Relaxed structures: RhPtAgAl

Hydrostatic pressure was applied to RhPtAgAl. The atoms and the lattice relaxed at each pressure.

RhPtAgAl (F-43m), unstable to distortion according to a learned potential, relaxed in TM (VASP):
{"group": "F-43m", "cell": {"a": 6.206}, "sites": [["Ag", "4a", 0, 0, 0], ["Al", "4c", 0.25, 0.25, 0.25], ["Pt", "4d", 0.25, 0.25, 0.75], ["Rh", "4b", 0, 0, 0.5]]}

RhPtAgAl (F-43m), unstable to distortion according to a learned potential, relaxed in r2SCAN+SOC (our DFT code):
{"group": "F-43m", "cell": {"a": 6.225}, "sites": [["Ag", "4a", 0, 0, 0], ["Al", "4c", 0.25, 0.25, 0.25], ["Pt", "4d", 0.25, 0.25, 0.75], ["Rh", "4b", 0, 0, 0.5]]}

RhPtAgAl (F-43m), at 5 GPa, relaxed in r2SCAN (our DFT code):
{"group": "F-43m", "cell": {"a": 6.175}, "sites": [["Ag", "4a", 0, 0, 0], ["Al", "4c", 0.25, 0.25, 0.25], ["Pt", "4d", 0.25, 0.25, 0.75], ["Rh", "4b", 0, 0, 0.5]]}

RhPtAgAl (F-43m), at 5 GPa, relaxed in PBEsol (Quantum ESPRESSO):
{"group": "F-43m", "cell": {"a": 6.147}, "sites": [["Ag", "4a", 0, 0, 0], ["Al", "4c", 0.25, 0.25, 0.25], ["Pt", "4d", 0.25, 0.25, 0.75], ["Rh", "4b", 0, 0, 0.5]]}

RhPtAgAl (F-43m), at 5 GPa, relaxed in LDA (GPAW):
{"group": "F-43m", "cell": {"a": 6.102}, "sites": [["Ag", "4a", 0, 0, 0], ["Al", "4c", 0.25, 0.25, 0.25], ["Pt", "4d", 0.25, 0.25, 0.75], ["Rh", "4b", 0, 0, 0.5]]}

RhPtAgAl (F-43m), at 5 GPa, relaxed in TM (VASP):
{"group": "F-43m", "cell": {"a": 6.156}, "sites": [["Ag", "4a", 0, 0, 0], ["Al", "4c", 0.25, 0.25, 0.25], ["Pt", "4d", 0.25, 0.25, 0.75], ["Rh", "4b", 0, 0, 0.5]]}

RhPtAgAl (F-43m), at 5 GPa, relaxed in r2SCAN+SOC (our DFT code):
{"group": "F-43m", "cell": {"a": 6.173}, "sites": [["Ag", "4a", 0, 0, 0], ["Al", "4c", 0.25, 0.25, 0.25], ["Pt", "4d", 0.25, 0.25, 0.75], ["Rh", "4b", 0, 0, 0.5]]}

RhPtAgAl (F-43m), at 5 GPa, relaxed in HSE06 (our DFT code):
{"group": "F-43m", "cell": {"a": 6.168}, "sites": [["Ag", "4a", 0, 0, 0], ["Al", "4c", 0.25, 0.25, 0.25], ["Pt", "4d", 0.25, 0.25, 0.75], ["Rh", "4b", 0, 0, 0.5]]}

RhPtAgAl (F-43m), at 10 GPa, relaxed in r2SCAN (our DFT code):
{"group": "F-43m", "cell": {"a": 6.129}, "sites": [["Ag", "4a", 0, 0, 0], ["Al", "4c", 0.25, 0.25, 0.25], ["Pt", "4d", 0.25, 0.25, 0.75], ["Rh", "4b", 0, 0, 0.5]]}

RhPtAgAl (F-43m), at 10 GPa, relaxed in PBEsol (Quantum ESPRESSO):
{"group": "F-43m", "cell": {"a": 6.103}, "sites": [["Ag", "4a", 0, 0, 0], ["Al", "4c", 0.25, 0.25, 0.25], ["Pt", "4d", 0.25, 0.25, 0.75], ["Rh", "4b", 0, 0, 0.5]]}

RhPtAgAl (F-43m), at 10 GPa, relaxed in LDA (GPAW):
{"group": "F-43m", "cell": {"a": 6.061}, "sites": [["Ag", "4a", 0, 0, 0], ["Al", "4c", 0.25, 0.25, 0.25], ["Pt", "4d", 0.25, 0.25, 0.75], ["Rh", "4b", 0, 0, 0.5]]}

RhPtAgAl (F-43m), at 10 GPa, relaxed in TM (VASP):
{"group": "F-43m", "cell": {"a": 6.112}, "sites": [["Ag", "4a", 0, 0, 0], ["Al", "4c", 0.25, 0.25, 0.25], ["Pt", "4d", 0.25, 0.25, 0.75], ["Rh", "4b", 0, 0, 0.5]]}

RhPtAgAl (F-43m), at 10 GPa, relaxed in r2SCAN+SOC (our DFT code):
{"group": "F-43m", "cell": {"a": 6.127}, "sites": [["Ag", "4a", 0, 0, 0], ["Al", "4c", 0.25, 0.25, 0.25], ["Pt", "4d", 0.25, 0.25, 0.75], ["Rh", "4b", 0, 0, 0.5]]}

RhPtAgAl (F-43m), at 10 GPa, relaxed in HSE06 (our DFT code):
{"group": "F-43m", "cell": {"a": 6.121}, "sites": [["Ag", "4a", 0, 0, 0], ["Al", "4c", 0.25, 0.25, 0.25], ["Pt", "4d", 0.25, 0.25, 0.75], ["Rh", "4b", 0, 0, 0.5]]}

RhPtAgAl (F-43m), at 15 GPa, relaxed in r2SCAN (our DFT code):
{"group": "F-43m", "cell": {"a": 6.088}, "sites": [["Ag", "4a", 0, 0, 0], ["Al", "4c", 0.25, 0.25, 0.25], ["Pt", "4d", 0.25, 0.25, 0.75], ["Rh", "4b", 0, 0, 0.5]]}

RhPtAgAl (F-43m), at 15 GPa, relaxed in PBEsol (Quantum ESPRESSO):
{"group": "F-43m", "cell": {"a": 6.063}, "sites": [["Ag", "4a", 0, 0, 0], ["Al", "4c", 0.25, 0.25, 0.25], ["Pt", "4d", 0.25, 0.25, 0.75], ["Rh", "4b", 0, 0, 0.5]]}

RhPtAgAl (F-43m), at 15 GPa, relaxed in LDA (GPAW):
{"group": "F-43m", "cell": {"a": 6.023}, "sites": [["Ag", "4a", 0, 0, 0], ["Al", "4c", 0.25, 0.25, 0.25], ["Pt", "4d", 0.25, 0.25, 0.75], ["Rh", "4b", 0, 0, 0.5]]}

RhPtAgAl (F-43m), at 15 GPa, relaxed in TM (VASP):
{"group": "F-43m", "cell": {"a": 6.072}, "sites": [["Ag", "4a", 0, 0, 0], ["Al", "4c", 0.25, 0.25, 0.25], ["Pt", "4d", 0.25, 0.25, 0.75], ["Rh", "4b", 0, 0, 0.5]]}

RhPtAgAl (F-43m), at 15 GPa, relaxed in r2SCAN+SOC (our DFT code):
{"group": "F-43m", "cell": {"a": 6.086}, "sites": [["Ag", "4a", 0, 0, 0], ["Al", "4c", 0.25, 0.25, 0.25], ["Pt", "4d", 0.25, 0.25, 0.75], ["Rh", "4b", 0, 0, 0.5]]}

RhPtAgAl (F-43m), at 15 GPa, relaxed in HSE06 (our DFT code):
{"group": "F-43m", "cell": {"a": 6.08}, "sites": [["Ag", "4a", 0, 0, 0], ["Al", "4c", 0.25, 0.25, 0.25], ["Pt", "4d", 0.25, 0.25, 0.75], ["Rh", "4b", 0, 0, 0.5]]}
